Relaxed structures: CuMnAs

Biaxial strain was applied to CuMnAs in the (001) plane. Positive strain is tensile. Indices refer to the conventional cell of the ordered crystal (Pmm2). On the tetragonal axes of the simpler crystal in which Mn and Cu aren't told apart, (001) is of the type {001}. The atoms and the rest of the lattice relaxed, so that the only stress is the imposed one.

CuMnAs (Pmm2), -0.5% biaxial strain in the (001) plane, spin-polarized, relaxed in PBEsol (VASP):
{"group": "Pmm2", "cell": {"a": 3.607, "b": 3.723, "c": 6.058}, "sites": [["As", "1b", 0, 0.5, 0.2792], ["As", "1c", 0.5, 0, 0.726], ["Cu", "1b", 0, 0.5, 0.6784], ["Cu", "1d", 0.5, 0.5, 0.9948], ["Mn", "1a", 0, 0, 0.9993], ["Mn", "1c", 0.5, 0, 0.3223]]}

CuMnAs (Pmm2), +0.5% biaxial strain in the (001) plane, spin-polarized, relaxed in PBEsol (VASP):
{"group": "Pmm2", "cell": {"a": 3.643, "b": 3.761, "c": 6.024}, "sites": [["As", "1b", 0, 0.5, 0.2785], ["As", "1c", 0.5, 0, 0.727], ["Cu", "1b", 0, 0.5, 0.6799], ["Cu", "1d", 0.5, 0.5, 0.9947], ["Mn", "1a", 0, 0, 0.9988], ["Mn", "1c", 0.5, 0, 0.3211]]}

CuMnAs (Pmm2), +1% biaxial strain in the (001) plane, spin-polarized, relaxed in PBEsol (VASP):
{"group": "Pmm2", "cell": {"a": 3.661, "b": 3.78, "c": 6.006}, "sites": [["As", "1b", 0, 0.5, 0.2782], ["As", "1c", 0.5, 0, 0.7276], ["Cu", "1b", 0, 0.5, 0.6807], ["Cu", "1d", 0.5, 0.5, 0.9946], ["Mn", "1a", 0, 0, 0.9986], ["Mn", "1c", 0.5, 0, 0.3204]]}

CuMnAs (Pmm2), +1% biaxial strain in the (001) plane, other dimensions held, spin-polarized, relaxed in PBEsol (VASP):
{"group": "Pmm2", "cell": {"a": 3.661, "b": 3.78, "c": 6.041}, "sites": [["As", "1b", 0, 0.5, 0.2781], ["As", "1c", 0.5, 0, 0.7276], ["Cu", "1b", 0, 0.5, 0.6802], ["Cu", "1d", 0.5, 0.5, 0.9946], ["Mn", "1a", 0, 0, 0.9984], ["Mn", "1c", 0.5, 0, 0.3211]]}
